Monoclinic BaSrPd2Rh4In8 from first principles

This crystal was modelled from BaIrRh2In4 (R-3m) by replacing 50% of the Ba by Sr in an ordered pattern, then replacing Ir by Pd.

Structure relaxed by r2SCAN in our DFT code. Also run on that structure: the hybrid HISS+SOC (our DFT code). Relaxed separately: the hybrid HSE06 (our DFT code) and PBEsol (our DFT code).

Computing times, on virtual CPUs of a shared AMD EPYC server
Method | k-points | One run
r2SCAN (our DFT code) | 7×4×3 | 88 s on 2 CPUs
r2SCAN (VASP) | 7×4×3 | not given
PBEsol (our DFT code) | 7×4×3 | 71 s on 1 CPU
mBEEF (VASP) | 7×4×3 | not given
r2SCAN (our DFT code, second run) | 7×4×3 | 54 s on 2 CPUs
HISS+SOC (our DFT code) | 7×4×3 | 5.8 min on 16 CPUs
HSE06 (our DFT code) | 7×4×3 | 68 s on 8 CPUs
One run is the wall time to compute the 16-atom cell from scratch, at fixed geometry with those k-points, plus any analysis of its bands, orbitals and charges, which differs between methods.

HSE06 tends to make a metal's bands too wide and its moments too large, so a GGA is often nearer to measurement. HISS+SOC tends to make a metal's bands too wide and its moments too large, so a GGA is often nearer to measurement. HISS is a doubly range-separated hybrid on PBE, with exact exchange only at middle range. The density of states is a broadened average over interpolated bands, and can be 20% or more from the value at the Fermi level itself.

The crystal is monoclinic (P2/m). Its primitive cell in fractional coordinates:
a, b, c = 4.503, 7.881, 10.449 Å; α, β, γ = 105.08°, 90°, 90°
Rh 0 0.7754 0.321
Rh 0.5 0.2754 0.3263
Rh 0 0.2246 0.679
Rh 0.5 0.7246 0.6737
In 0 0.8666 0.5976
In 0.5 0.3667 0.6021
In 0 0.1334 0.4024
In 0.5 0.6333 0.3979
In 0.5 0.0874 0.7778
In 0 0.5957 0.7759
In 0.5 0.9126 0.2222
In 0 0.4043 0.2241
Sr 0 0 0
Ba 0.5 0.5 0
Pd 0.5 0 0.5
Pd 0 0.5 0.5

Property | Method and value
Formation energy (eV/atom) | r2SCAN gives −0.514, HSE06 gives −0.577, PBEsol gives −0.429
Volume per atom (Å³) | r2SCAN gives 22.38, HSE06 gives 22.41, PBEsol gives 21.72
Bulk modulus (GPa) | PBEsol gives 71
Density of states within 0.4 eV of E_F (states/eV per atom) | r2SCAN gives 0.49, HSE06 gives 0.40, PBEsol gives 0.51, HISS+SOC gives 0.39
Shear modulus (GPa) | PBEsol gives 31
Debye temperature from elasticity (K) | PBEsol gives 227
Highest phonon at Γ (cm⁻¹) | PBEsol gives 202

It has no band gap in r2SCAN. It has none in HISS+SOC or HSE06 either.

At 0 K, PBEsol finds no imaginary vibration at the zone centre.